Relaxed structures: RuMnO4

Films of RuMnO4 with (010) faces were cut to different thicknesses. Each has the bulk's composition, and bare surfaces. Indices refer to the conventional cell of the ordered crystal (Cmmm). On the tetragonal axes of the simpler crystal in which Mn and Ru aren't told apart, (010) is of the type {110}. The in-plane lattice was held at the bulk's, and all atoms relaxed.

The (010) surface of RuMnO4 (Cmmm), 6.4 Å film, spin-polarized, relaxed in PBE (VASP) (doubtful):
12
Lattice="2.9809 0 0 0 6.3421 0 0 0 18.7847" pbc="T T F"
O 0 0 6.412
Ru 1.49 0 7.62
O 1.49 1.986 7.639
O 1.49 4.357 7.639
Mn 0 3.171 7.93
O 0 0 8.992
O 0 3.171 9.793
Mn 0 0 10.855
O 1.49 1.186 11.146
O 1.49 5.157 11.146
Ru 1.49 3.171 11.165
O 0 3.171 12.372

The (010) surface of RuMnO4 (Cmmm), 9.6 Å film, spin-polarized, relaxed in PBE (VASP) (doubtful):
18
Lattice="2.9809 0 0 0 6.3421 0 0 0 21.9853" pbc="T T F"
O 0 0 6.541
O 1.49 1.995 7.601
O 1.49 4.347 7.601
Ru 1.49 0 7.705
Mn 0 3.171 7.857
O 0 0 9.038
O 0 3.171 9.704
Mn 0 0 10.993
O 1.49 1.216 10.993
Ru 1.49 3.171 10.993
O 1.49 5.126 10.993
O 0 3.171 12.281
O 0 0 12.947
Mn 0 3.171 14.128
Ru 1.49 0 14.28
O 1.49 1.995 14.384
O 1.49 4.347 14.384
O 0 0 15.444

The (010) surface of RuMnO4 (Cmmm), 12.8 Å film, spin-polarized, relaxed in PBE (VASP) (doubtful):
24
Lattice="2.9809 0 0 0 6.3421 0 0 0 25.1859" pbc="T T F"
O 0 0 6.52
O 1.49 1.997 7.628
O 1.49 4.345 7.628
Ru 1.49 0 7.677
Mn 0 3.171 7.905
O 0 0 9.017
O 0 3.171 9.764
Mn 0 0 10.926
O 1.49 1.225 10.958
O 1.49 5.117 10.958
Ru 1.49 3.171 11.065
O 0 3.171 12.344
O 0 0 12.842
Ru 1.49 0 14.121
O 1.49 1.946 14.228
O 1.49 4.396 14.228
Mn 0 3.171 14.26
O 0 0 15.422
O 0 3.171 16.169
Mn 0 0 17.281
Ru 1.49 3.171 17.509
O 1.49 1.174 17.558
O 1.49 5.168 17.558
O 0 3.171 18.666
